Relaxed structures: S

In pure S, every S atom was replaced by C or N. Each began in the structure of S, and the atoms and the lattice relaxed within its symmetry.

S (I4/mmm), unstable to distortion according to a learned potential, relaxed in r2SCAN+D3(BJ) (our DFT code):
{"group": "I4/mmm", "cell": {"a": 3.049, "c": 9.493}, "sites": [["S", "4e", 0, 0, 0.401]]}

S (I4/mmm), unstable to distortion according to a learned potential, relaxed in rVV10 (VASP):
{"group": "I4/mmm", "cell": {"a": 3.095, "c": 9.506}, "sites": [["S", "4e", 0, 0, 0.4001]]}

S (I4/mmm), unstable to distortion according to a learned potential, relaxed in LDA (GPAW):
{"group": "I4/mmm", "cell": {"a": 2.969, "c": 9.059}, "sites": [["S", "4e", 0, 0, 0.3961]]}

S (I4/mmm), unstable to distortion according to a learned potential, relaxed in r2SCAN+D3(BJ)-ATM (our DFT code):
{"group": "I4/mmm", "cell": {"a": 3.053, "c": 9.526}, "sites": [["S", "4e", 0, 0, 0.4014]]}

S (I4/mmm), unstable to distortion according to a learned potential, relaxed in optB88-vdW (SIESTA):
{"group": "I4/mmm", "cell": {"a": 3.067, "c": 9.38}, "sites": [["S", "4e", 0, 0, 0.397]]}

C (I4/mmm), unstable to distortion according to a learned potential, relaxed in r2SCAN+D3(BJ) (our DFT code):
{"group": "I4/mmm", "cell": {"a": 1.794, "c": 9.045}, "sites": [["C", "4e", 0, 0, 0.418]]}

C (I4/mmm), unstable to distortion according to a learned potential, relaxed in rVV10 (VASP):
{"group": "I4/mmm", "cell": {"a": 1.816, "c": 9.102}, "sites": [["C", "4e", 0, 0, 0.4181]]}

C (I4/mmm), unstable to distortion according to a learned potential, relaxed in LDA (GPAW):
{"group": "I4/mmm", "cell": {"a": 1.752, "c": 8.622}, "sites": [["C", "4e", 0, 0, 0.4121]]}

C (I4/mmm), unstable to distortion according to a learned potential, relaxed in r2SCAN+D3(BJ)-ATM (our DFT code):
{"group": "I4/mmm", "cell": {"a": 1.796, "c": 9.06}, "sites": [["C", "4e", 0, 0, 0.4182]]}

C (I4/mmm), unstable to distortion according to a learned potential, relaxed in HSE06+D3(BJ) (VASP):
{"group": "I4/mmm", "cell": {"a": 1.763, "c": 9.041}, "sites": [["C", "4e", 0, 0, 0.4172]]}

C (I4/mmm), unstable to distortion according to a learned potential, relaxed in optB88-vdW (SIESTA):
{"group": "I4/mmm", "cell": {"a": 1.8, "c": 8.998}, "sites": [["C", "4e", 0, 0, 0.4142]]}
